Relaxed structures: Mg3Sn

Films of Mg3Sn with (111) faces were cut to different thicknesses. Each has the bulk's composition, and bare surfaces. The in-plane lattice was held at the bulk's, and all atoms relaxed.

The (111) surface of Mg3Sn (Pm-3m), 5.1 Å film, relaxed in PBEsol (VASP):
8
Lattice="6.2893 0 0 -3.1446 5.4467 0 0 0 15.5662" pbc="T T F"
Mg 0 1.809 6.472
Mg -1.578 4.542 6.472
Mg 1.578 4.542 6.472
Sn 3.145 1.816 6.589
Sn 0 3.631 8.977
Mg 1.567 0.905 9.094
Mg 4.722 0.905 9.094
Mg 3.145 3.637 9.094

The (111) surface of Mg3Sn (Pm-3m), 7.7 Å film, relaxed in PBEsol (VASP):
12
Lattice="6.2893 0 0 -3.1446 5.4467 0 0 0 18.1324" pbc="T T F"
Mg 0 1.835 6.467
Sn 3.145 1.816 6.526
Mg -1.556 4.529 6.467
Mg 1.556 4.529 6.467
Mg 1.572 0.908 9.066
Mg 4.717 0.908 9.066
Sn 0 3.631 9.066
Mg 3.145 3.631 9.066
Sn 0 0 11.607
Mg -1.556 2.733 11.666
Mg 1.556 2.733 11.666
Mg 0 5.428 11.666

The (111) surface of Mg3Sn (Pm-3m), 10.3 Å film, relaxed in PBEsol (VASP):
16
Lattice="6.2893 0 0 -3.1446 5.4467 0 0 0 20.6986" pbc="T T F"
Mg 0 1.826 6.477
Sn 3.145 1.816 6.523
Mg -1.563 4.533 6.477
Mg 1.563 4.533 6.477
Mg 1.578 0.911 9.064
Mg 4.711 0.911 9.064
Sn 0 3.631 9.079
Mg 3.145 3.624 9.064
Sn 0 0 11.62
Mg 3.145 0.007 11.635
Mg 1.578 2.72 11.635
Mg 4.711 2.72 11.635
Mg 0 1.805 14.222
Sn 3.145 1.816 14.176
Mg -1.582 4.544 14.222
Mg 1.582 4.544 14.222

The (111) surface of Mg3Sn (Pm-3m), 12.8 Å film, relaxed in PBEsol (VASP):
20
Lattice="6.2893 0 0 -3.1446 5.4467 0 0 0 23.2647" pbc="T T F"
Mg 0 1.838 6.481
Sn 3.145 1.816 6.528
Mg -1.553 4.528 6.481
Mg 1.553 4.528 6.481
Mg 1.57 0.906 9.064
Mg 4.72 0.906 9.064
Sn 0 3.631 9.115
Mg 3.145 3.634 9.064
Sn 0 0 11.632
Mg 3.145 0 11.632
Mg -1.572 2.723 11.632
Mg 1.572 2.723 11.632
Sn 3.145 1.816 14.149
Mg 0 1.813 14.201
Mg -1.575 4.54 14.201
Mg 1.575 4.54 14.201
Sn 0 3.631 16.737
Mg 1.591 0.919 16.784
Mg 4.698 0.919 16.784
Mg 3.145 3.609 16.784
